Relaxed structures: InAlN2

Hydrostatic pressure was applied to InAlN2. The atoms and the lattice relaxed at each pressure.

InAlN2 (R3m), at 1.5 GPa, relaxed in PBEsol (VASP):
{"group": "R3m", "cell": {"a": 3.29, "c": 16.351}, "sites": [["Al", "3a", 0, 0, 0.5007], ["In", "3a", 0, 0, 0.0013], ["N", "3a", 0, 0, 0.1338], ["N", "3a", 0, 0, 0.6142]]}

InAlN2 (R3m), at 3 GPa, relaxed in PBEsol (VASP):
{"group": "R3m", "cell": {"a": 3.28, "c": 16.311}, "sites": [["Al", "3a", 0, 0, 0.4993], ["In", "3a", 0, 0, 0.9986], ["N", "3a", 0, 0, 0.3859], ["N", "3a", 0, 0, 0.8662]]}

InAlN2 (R3m), at 6 GPa, relaxed in PBEsol (VASP):
{"group": "R3m", "cell": {"a": 3.26, "c": 16.235}, "sites": [["Al", "3a", 0, 0, 0.4994], ["In", "3a", 0, 0, 0.9984], ["N", "3a", 0, 0, 0.386], ["N", "3a", 0, 0, 0.8661]]}
